Relaxed structures: HgZn3S2Se2

A uniaxial stress strained HgZn3S2Se2 along [100]. Positive strain is tensile. Indices refer to the conventional cell of the ordered crystal (Pm). The atoms and the rest of the lattice relaxed, so that the only stress is the imposed one.

HgZn3S2Se2 (Pm), relaxed in PBEsol (our DFT code):
{"group": "Pm", "cell": {"a": 6.508, "b": 3.955, "c": 6.897, "beta": 90.04}, "sites": [["Hg", "1a", 0.5027, 0, 0.6625], ["S", "1a", 0.6314, 0, 0.3147], ["S", "1b", 0.6373, 0.5, 0.8543], ["Se", "1a", 0.1007, 0, 0.6641], ["Se", "1b", 0.1341, 0.5, 0.1689], ["Zn", "1a", 0.9893, 0, 0.3257], ["Zn", "1b", 0.5126, 0.5, 0.1678], ["Zn", "1b", 0.9919, 0.5, 0.842]]}

HgZn3S2Se2 (Pm), relaxed in r2SCAN (our DFT code):
{"group": "Pm", "cell": {"a": 6.553, "b": 3.978, "c": 6.948, "beta": 90.06}, "sites": [["Hg", "1a", 0.5013, 0, 0.6622], ["S", "1a", 0.6323, 0, 0.3143], ["S", "1b", 0.6378, 0.5, 0.8552], ["Se", "1a", 0.0997, 0, 0.6641], ["Se", "1b", 0.1344, 0.5, 0.1687], ["Zn", "1a", 0.9899, 0, 0.3256], ["Zn", "1b", 0.5128, 0.5, 0.1676], ["Zn", "1b", 0.9917, 0.5, 0.8423]]}

HgZn3S2Se2 (Pm), relaxed in SOGGA (VASP):
{"group": "Pm", "cell": {"a": 6.489, "b": 3.945, "c": 6.878, "beta": 90.05}, "sites": [["Hg", "1a", 0.5028, 0, 0.6624], ["S", "1a", 0.6313, 0, 0.3145], ["S", "1b", 0.6373, 0.5, 0.8545], ["Se", "1a", 0.1005, 0, 0.6639], ["Se", "1b", 0.1343, 0.5, 0.169], ["Zn", "1a", 0.989, 0, 0.3255], ["Zn", "1b", 0.5128, 0.5, 0.1681], ["Zn", "1b", 0.992, 0.5, 0.842]]}

HgZn3S2Se2 (Pm), relaxed in LDA (CP2K):
{"group": "Pm", "cell": {"a": 6.459, "b": 3.919, "c": 6.84, "beta": 90.04}, "sites": [["Hg", "1a", 0.5026, 0, 0.6621], ["S", "1a", 0.6317, 0, 0.3139], ["S", "1b", 0.6377, 0.5, 0.855], ["Se", "1a", 0.1006, 0, 0.664], ["Se", "1b", 0.1342, 0.5, 0.169], ["Zn", "1a", 0.9892, 0, 0.3257], ["Zn", "1b", 0.5119, 0.5, 0.1681], ["Zn", "1b", 0.9921, 0.5, 0.8422]]}

HgZn3S2Se2 (Pm), +1% uniaxial strain along [100], relaxed in HSE06 (our DFT code):
{"group": "Pm", "cell": {"a": 6.642, "b": 3.994, "c": 6.957, "beta": 90.01}, "sites": [["Hg", "1a", 0.5006, 0, 0.6636], ["S", "1a", 0.6322, 0, 0.3164], ["S", "1b", 0.6375, 0.5, 0.8524], ["Se", "1a", 0.1034, 0, 0.6645], ["Se", "1b", 0.1342, 0.5, 0.1684], ["Zn", "1a", 0.9891, 0, 0.326], ["Zn", "1b", 0.5123, 0.5, 0.1673], ["Zn", "1b", 0.9907, 0.5, 0.8413]]}

HgZn3S2Se2 (Pm), +1% uniaxial strain along [100], relaxed in PBEsol (our DFT code):
{"group": "Pm", "cell": {"a": 6.573, "b": 3.944, "c": 6.878, "beta": 90.02}, "sites": [["Hg", "1a", 0.5004, 0, 0.6628], ["S", "1a", 0.6327, 0, 0.315], ["S", "1b", 0.6386, 0.5, 0.8541], ["Se", "1a", 0.1017, 0, 0.6641], ["Se", "1b", 0.1353, 0.5, 0.1688], ["Zn", "1a", 0.9884, 0, 0.3254], ["Zn", "1b", 0.5122, 0.5, 0.1677], ["Zn", "1b", 0.9907, 0.5, 0.8422]]}

HgZn3S2Se2 (Pm), +1% uniaxial strain along [100], relaxed in r2SCAN (our DFT code):
{"group": "Pm", "cell": {"a": 6.619, "b": 3.968, "c": 6.929, "beta": 90.04}, "sites": [["Hg", "1a", 0.4987, 0, 0.6627], ["S", "1a", 0.6336, 0, 0.3147], ["S", "1b", 0.6392, 0.5, 0.8548], ["Se", "1a", 0.1005, 0, 0.6641], ["Se", "1b", 0.1357, 0.5, 0.1685], ["Zn", "1a", 0.9891, 0, 0.3252], ["Zn", "1b", 0.5127, 0.5, 0.1675], ["Zn", "1b", 0.9905, 0.5, 0.8425]]}

HgZn3S2Se2 (Pm), +1% uniaxial strain along [100], relaxed in SOGGA (VASP):
{"group": "Pm", "cell": {"a": 6.554, "b": 3.934, "c": 6.858, "beta": 90.03}, "sites": [["Hg", "1a", 0.5003, 0, 0.6627], ["S", "1a", 0.6327, 0, 0.3149], ["S", "1b", 0.6386, 0.5, 0.8542], ["Se", "1a", 0.1015, 0, 0.6639], ["Se", "1b", 0.1357, 0.5, 0.1689], ["Zn", "1a", 0.9881, 0, 0.3252], ["Zn", "1b", 0.5125, 0.5, 0.168], ["Zn", "1b", 0.9906, 0.5, 0.8423]]}

HgZn3S2Se2 (Pm), +2% uniaxial strain along [100], relaxed in HSE06 (our DFT code):
{"group": "Pm", "cell": {"a": 6.708, "b": 3.985, "c": 6.939, "beta": 90.0}, "sites": [["Hg", "1a", 0.4985, 0, 0.3361], ["S", "1a", 0.6333, 0, 0.6833], ["S", "1b", 0.6386, 0.5, 0.1479], ["Se", "1a", 0.1043, 0, 0.3355], ["Se", "1b", 0.1352, 0.5, 0.8317], ["Zn", "1a", 0.9883, 0, 0.6742], ["Zn", "1b", 0.5122, 0.5, 0.8328], ["Zn", "1b", 0.9895, 0.5, 0.1585]]}

HgZn3S2Se2 (Pm), +2% uniaxial strain along [100], relaxed in PBEsol (our DFT code):
{"group": "Pm", "cell": {"a": 6.638, "b": 3.934, "c": 6.86, "beta": 90.01}, "sites": [["Hg", "1a", 0.4981, 0, 0.6631], ["S", "1a", 0.6339, 0, 0.3153], ["S", "1b", 0.6398, 0.5, 0.8537], ["Se", "1a", 0.1027, 0, 0.6641], ["Se", "1b", 0.1364, 0.5, 0.1686], ["Zn", "1a", 0.9876, 0, 0.3251], ["Zn", "1b", 0.512, 0.5, 0.1676], ["Zn", "1b", 0.9895, 0.5, 0.8424]]}

HgZn3S2Se2 (Pm), +2% uniaxial strain along [100], relaxed in r2SCAN (our DFT code):
{"group": "Pm", "cell": {"a": 6.685, "b": 3.958, "c": 6.911, "beta": 90.03}, "sites": [["Hg", "1a", 0.4962, 0, 0.6631], ["S", "1a", 0.6348, 0, 0.3151], ["S", "1b", 0.6404, 0.5, 0.8544], ["Se", "1a", 0.1013, 0, 0.6641], ["Se", "1b", 0.1369, 0.5, 0.1683], ["Zn", "1a", 0.9883, 0, 0.3248], ["Zn", "1b", 0.5128, 0.5, 0.1674], ["Zn", "1b", 0.9894, 0.5, 0.8427]]}

HgZn3S2Se2 (Pm), +2% uniaxial strain along [100], relaxed in SOGGA (VASP):
{"group": "Pm", "cell": {"a": 6.619, "b": 3.923, "c": 6.839, "beta": 90.02}, "sites": [["Hg", "1a", 0.4979, 0, 0.663], ["S", "1a", 0.634, 0, 0.3152], ["S", "1b", 0.6399, 0.5, 0.8538], ["Se", "1a", 0.1024, 0, 0.6639], ["Se", "1b", 0.137, 0.5, 0.1688], ["Zn", "1a", 0.9873, 0, 0.3248], ["Zn", "1b", 0.5123, 0.5, 0.1678], ["Zn", "1b", 0.9894, 0.5, 0.8426]]}

HgZn3S2Se2 (Pm), +3% uniaxial strain along [100], relaxed in HSE06 (our DFT code):
{"group": "Pm", "cell": {"a": 6.774, "b": 3.975, "c": 6.923, "beta": 90.01}, "sites": [["Hg", "1a", 0.4964, 0, 0.3358], ["S", "1a", 0.6343, 0, 0.6829], ["S", "1b", 0.6396, 0.5, 0.1483], ["Se", "1a", 0.1051, 0, 0.3355], ["Se", "1b", 0.1361, 0.5, 0.8318], ["Zn", "1a", 0.9877, 0, 0.6745], ["Zn", "1b", 0.5123, 0.5, 0.8329], ["Zn", "1b", 0.9885, 0.5, 0.1583]]}

HgZn3S2Se2 (Pm), +3% uniaxial strain along [100], relaxed in PBEsol (our DFT code):
{"group": "Pm", "cell": {"a": 6.703, "b": 3.925, "c": 6.843, "beta": 90.0}, "sites": [["Hg", "1a", 0.4957, 0, 0.6635], ["S", "1a", 0.635, 0, 0.3157], ["S", "1b", 0.6409, 0.5, 0.8533], ["Se", "1a", 0.1034, 0, 0.664], ["Se", "1b", 0.1375, 0.5, 0.1685], ["Zn", "1a", 0.9869, 0, 0.3248], ["Zn", "1b", 0.5121, 0.5, 0.1675], ["Zn", "1b", 0.9884, 0.5, 0.8427]]}

HgZn3S2Se2 (Pm), +3% uniaxial strain along [100], relaxed in r2SCAN (our DFT code):
{"group": "Pm", "cell": {"a": 6.75, "b": 3.949, "c": 6.894, "beta": 90.01}, "sites": [["Hg", "1a", 0.4937, 0, 0.6636], ["S", "1a", 0.6359, 0, 0.3156], ["S", "1b", 0.6415, 0.5, 0.854], ["Se", "1a", 0.102, 0, 0.6641], ["Se", "1b", 0.1379, 0.5, 0.1681], ["Zn", "1a", 0.9877, 0, 0.3245], ["Zn", "1b", 0.513, 0.5, 0.1673], ["Zn", "1b", 0.9883, 0.5, 0.843]]}

HgZn3S2Se2 (Pm), +3% uniaxial strain along [100], relaxed in SOGGA (VASP):
{"group": "Pm", "cell": {"a": 6.683, "b": 3.913, "c": 6.821, "beta": 90.02}, "sites": [["Hg", "1a", 0.4954, 0, 0.6633], ["S", "1a", 0.6351, 0, 0.3155], ["S", "1b", 0.641, 0.5, 0.8534], ["Se", "1a", 0.1032, 0, 0.664], ["Se", "1b", 0.1381, 0.5, 0.1687], ["Zn", "1a", 0.9865, 0, 0.3245], ["Zn", "1b", 0.5123, 0.5, 0.1676], ["Zn", "1b", 0.9882, 0.5, 0.843]]}

HgZn3S2Se2 (Pm), +3% uniaxial strain along [100], relaxed in LDA (CP2K):
{"group": "Pm", "cell": {"a": 6.652, "b": 3.889, "c": 6.785, "beta": 90.0}, "sites": [["Hg", "1a", 0.4961, 0, 0.3369], ["S", "1a", 0.6354, 0, 0.685], ["S", "1b", 0.6413, 0.5, 0.1457], ["Se", "1a", 0.1035, 0, 0.3362], ["Se", "1b", 0.1377, 0.5, 0.8316], ["Zn", "1a", 0.9867, 0, 0.6751], ["Zn", "1b", 0.511, 0.5, 0.8319], ["Zn", "1b", 0.9884, 0.5, 0.1575]]}

HgZn3S2Se2 (Pm), +3% uniaxial strain along [100], other dimensions held, relaxed in HSE06 (our DFT code):
{"group": "Pm", "cell": {"a": 6.774, "b": 4.005, "c": 6.975, "beta": 90.02}, "sites": [["Hg", "1a", 0.4979, 0, 0.6642], ["S", "1a", 0.6335, 0, 0.317], ["S", "1b", 0.6389, 0.5, 0.8519], ["Se", "1a", 0.1048, 0, 0.6646], ["Se", "1b", 0.1349, 0.5, 0.1681], ["Zn", "1a", 0.9883, 0, 0.3259], ["Zn", "1b", 0.5127, 0.5, 0.1669], ["Zn", "1b", 0.989, 0.5, 0.8414]]}

HgZn3S2Se2 (Pm), +3% uniaxial strain along [100], other dimensions held, relaxed in PBEsol (our DFT code):
{"group": "Pm", "cell": {"a": 6.703, "b": 3.955, "c": 6.897, "beta": 90.04}, "sites": [["Hg", "1a", 0.4977, 0, 0.6635], ["S", "1a", 0.6341, 0, 0.3156], ["S", "1b", 0.6401, 0.5, 0.8535], ["Se", "1a", 0.1032, 0, 0.6642], ["Se", "1b", 0.1362, 0.5, 0.1684], ["Zn", "1a", 0.9875, 0, 0.3252], ["Zn", "1b", 0.5124, 0.5, 0.1673], ["Zn", "1b", 0.989, 0.5, 0.8423]]}

HgZn3S2Se2 (Pm), +3% uniaxial strain along [100], other dimensions held, relaxed in r2SCAN (our DFT code):
{"group": "Pm", "cell": {"a": 6.75, "b": 3.978, "c": 6.948, "beta": 90.06}, "sites": [["Hg", "1a", 0.4956, 0, 0.6635], ["S", "1a", 0.635, 0, 0.3155], ["S", "1b", 0.6407, 0.5, 0.8543], ["Se", "1a", 0.1017, 0, 0.6642], ["Se", "1b", 0.1366, 0.5, 0.1681], ["Zn", "1a", 0.9882, 0, 0.3249], ["Zn", "1b", 0.5133, 0.5, 0.167], ["Zn", "1b", 0.9888, 0.5, 0.8426]]}

HgZn3S2Se2 (Pm), +3% uniaxial strain along [100], other dimensions held, relaxed in SOGGA (VASP):
{"group": "Pm", "cell": {"a": 6.683, "b": 3.945, "c": 6.878, "beta": 90.05}, "sites": [["Hg", "1a", 0.4975, 0, 0.6633], ["S", "1a", 0.6342, 0, 0.3155], ["S", "1b", 0.6401, 0.5, 0.8536], ["Se", "1a", 0.103, 0, 0.6642], ["Se", "1b", 0.1366, 0.5, 0.1686], ["Zn", "1a", 0.9872, 0, 0.3251], ["Zn", "1b", 0.5126, 0.5, 0.1674], ["Zn", "1b", 0.9888, 0.5, 0.8424]]}
